Relaxed structures: VW2N3

In VW2N3, every W atom was replaced by Cr or Mo. Each began in the structure of VW2N3, and the atoms and the lattice relaxed within its symmetry.

VW2N3 (R32), relaxed in PBE (VASP):
{"group": "R32", "cell": {"a": 4.921, "c": 8.425}, "sites": [["N", "9e", 0, 0.6648, 0.5], ["V", "3a", 0, 0, 0], ["W", "6c", 0, 0, 0.3312]]}

VCr2N3 (R32), held on the lattice of VW2N3, spin-polarized, relaxed in PBE (VASP):
{"group": "R32", "cell": {"a": 4.921, "c": 8.425}, "sites": [["Cr", "6c", 0, 0, 0.3354], ["N", "9e", 0, 0.6671, 0.5], ["V", "3a", 0, 0, 0]]}
